Relaxed structures: Al2AsSb

One point defect at a time was put into Al2AsSb: Al vacancy (site 1 of 6); Sb-on-Al antisite (site 2 of 6); Sb vacancy (site 3 of 3). The perfect cell has 24 atoms. Its lattice was held, and the atoms relaxed.

A neutral Al vacancy (site 1 of 6) in Al2AsSb (P1), 24-atom cell, relaxed in PBE:
23
Lattice="-0.0042 -8.4612 -0.0063 -2.4319 -4.2339 6.9012 -8.5494 2.1241 -6.8992" pbc="T T T"
As -8.751 -6.347 -4.314
As -8.757 -2.117 -4.288
Al -6.38 -6.342 -3.513
Al -6.437 -2.111 -3.463
Sb -6.128 -6.325 -0.869
As -2.525 -8.461 -0.828
Sb -10.082 -8.204 -0.78
Sb -10.09 -4.485 -0.794
As -2.406 -4.211 -0.844
Sb -6.209 -2.121 -0.808
Al -7.523 -8.407 0.008
Al -3.565 -6.292 0.025
Al -7.55 -4.273 0.02
Al -3.604 -2.152 0.037
Al -0.196 -8.471 0.077
As -3.719 -10.572 2.585
As -3.712 -6.344 2.576
Sb -7.4 -8.437 2.653
Sb -7.39 -4.251 2.664
Al -1.339 -6.349 3.398
Al -1.337 -2.13 3.409
Al -4.815 -8.455 3.534
Al -4.807 -4.231 3.524

A neutral Sb-on-Al antisite (site 2 of 6) in Al2AsSb (P1), 24-atom cell, relaxed in PBE:
24
Lattice="-0.0042 -8.4612 -0.0063 -2.4319 -4.2339 6.9012 -8.5494 2.1241 -6.8992" pbc="T T T"
As -8.782 -2.113 -4.37
As -8.763 -6.345 -4.332
Al -6.432 -2.222 -3.573
Sb -5.011 -0.008 -3.607
Al -6.425 -6.244 -3.534
Sb -10.087 -4.225 -0.984
Sb -6.085 -2.062 -0.956
Sb -9.912 -8.462 -0.9
Sb -6.127 -6.345 -0.918
As -2.5 -8.444 -0.776
As -2.551 -4.242 -0.839
Al -7.417 -8.453 -0.043
Al -3.641 -6.342 0.041
Al -0.247 -4.26 0.043
Al -3.6 -2.114 0.046
Al -0.21 -8.44 0.094
Sb -7.522 -4.189 0.342
As -3.751 -10.582 2.584
Sb -7.348 -8.474 2.577
As -3.774 -6.347 2.578
Al -1.384 -6.35 3.262
Al -1.369 -2.124 3.335
Al -4.817 -8.467 3.535
Al -4.762 -4.231 3.602

A neutral Sb vacancy (site 3 of 3) in Al2AsSb (P1), 24-atom cell, spin-polarized, relaxed in PBE:
23
Lattice="-0.0042 -8.4612 -0.0063 -2.4319 -4.2339 6.9012 -8.5494 2.1241 -6.8992" pbc="T T T"
As -8.808 -2.088 -4.356
As -8.777 -6.344 -4.313
Al -6.376 -2.059 -3.985
Al -6.44 -6.352 -3.365
Sb -9.962 -8.491 -0.851
As -2.556 -4.246 -0.765
Sb -9.626 -4.108 -0.809
Sb -6.242 -6.283 -0.718
As -2.69 -0.186 -0.717
Al -6.878 -3.64 -0.056
Al -7.359 -8.668 -0.022
Al -0.131 -4.125 0.035
Al -0.294 -8.54 0.076
Al -3.67 -6.422 0.06
Al -4.055 -2.325 0.115
As -3.748 -6.374 2.65
Sb -7.37 -4.115 2.596
As -3.839 -10.636 2.673
Sb -7.432 -8.513 2.681
Al -1.414 -10.555 3.36
Al -1.36 -6.359 3.416
Al -4.865 -8.478 3.601
Al -4.89 -4.3 3.659
